Relaxed structures: SnC

In SnC, one Sn atom in 18 was replaced by Al or Sb. All runs used one cell of 36 atoms, in which the atoms and the lattice relaxed.

SnC (P63mc), relaxed in optB88-vdW (CP2K):
{"group": "P6_3mc", "cell": {"a": 3.605, "c": 5.917}, "sites": [["C", "2b", "1/3", "2/3", 0.875], ["Sn", "2b", "1/3", "2/3", 0.5]]}

Al substituting for Sn in SnC (P63mc), 1 in 18, relaxed in PBEsol (GPAW):
{"group": "R3m", "cell": {"a": 10.588, "c": 17.385}, "sites": [["Al", "3a", 0, 0, 0.611], ["C", "3a", 0, 0, 0.1528], ["C", "3a", 0, 0, 0.4928], ["C", "3a", 0, 0, 0.8201], ["C", "9b", 0.1056, 0.2113, 0.6506], ["C", "9b", 0.1104, 0.5552, 0.6527], ["C", "9b", 0.1109, 0.2218, 0.3202], ["C", "18c", 0.0004, 0.3328, 0.8194], ["Sn", "3a", 0, 0, 0.2778], ["Sn", "3a", 0, 0, 0.9444], ["Sn", "9b", 0.1094, 0.2189, 0.4459], ["Sn", "9b", 0.1103, 0.2206, 0.7754], ["Sn", "9b", 0.1106, 0.5553, 0.7776], ["Sn", "18c", 0.0005, 0.3306, 0.6113]]}

Al substituting for Sn in SnC (P63mc), 1 in 18, relaxed in optB88-vdW (CP2K):
{"group": "R3m", "cell": {"a": 10.753, "c": 17.691}, "sites": [["Al", "3a", 0, 0, 0.6109], ["C", "3a", 0, 0, 0.1529], ["C", "3a", 0, 0, 0.4941], ["C", "3a", 0, 0, 0.8203], ["C", "9b", 0.1045, 0.2091, 0.6503], ["C", "9b", 0.1106, 0.5553, 0.6527], ["C", "9b", 0.1108, 0.2216, 0.3203], ["C", "18c", 0.0004, 0.3329, 0.8194], ["Sn", "3a", 0, 0, 0.2777], ["Sn", "3a", 0, 0, 0.9442], ["Sn", "9b", 0.1094, 0.2188, 0.446], ["Sn", "9b", 0.1101, 0.2202, 0.7753], ["Sn", "9b", 0.1107, 0.5554, 0.7775], ["Sn", "18c", 0.0003, 0.3303, 0.6112]]}

Sb substituting for Sn in SnC (P63mc), 1 in 18, relaxed in PBEsol (GPAW):
{"group": "R3m", "cell": {"a": 10.662, "c": 17.464}, "sites": [["C", "3a", 0, 0, 0.1526], ["C", "3a", 0, 0, 0.4861], ["C", "3a", 0, 0, 0.821], ["C", "9b", 0.1102, 0.2204, 0.9857], ["C", "9b", 0.1108, 0.2217, 0.6532], ["C", "9b", 0.111, 0.2221, 0.3192], ["C", "18c", 0.0002, 0.3331, 0.4859], ["Sb", "3a", 0, 0, 0.9444], ["Sn", "3a", 0, 0, 0.2776], ["Sn", "3a", 0, 0, 0.611], ["Sn", "9b", 0.11, 0.555, 0.4448], ["Sn", "9b", 0.111, 0.222, 0.4443], ["Sn", "9b", 0.1111, 0.5555, 0.7784], ["Sn", "18c", 0.0001, 0.3323, 0.6108]]}

Sb substituting for Sn in SnC (P63mc), 1 in 18, relaxed in optB88-vdW (CP2K):
{"group": "R3m", "cell": {"a": 10.848, "c": 17.811}, "sites": [["C", "3a", 0, 0, 0.1525], ["C", "3a", 0, 0, 0.4862], ["C", "3a", 0, 0, 0.8186], ["C", "9b", 0.1088, 0.5544, 0.6533], ["C", "9b", 0.111, 0.2221, 0.3194], ["C", "9b", 0.1111, 0.2222, 0.6529], ["C", "18c", 0.0004, 0.3334, 0.4861], ["Sb", "3a", 0, 0, 0.9447], ["Sn", "3a", 0, 0, 0.2776], ["Sn", "3a", 0, 0, 0.6111], ["Sn", "9b", 0.1098, 0.5549, 0.4443], ["Sn", "9b", 0.1106, 0.5553, 0.7786], ["Sn", "9b", 0.111, 0.222, 0.4442], ["Sn", "18c", 0.0011, 0.334, 0.2774]]}
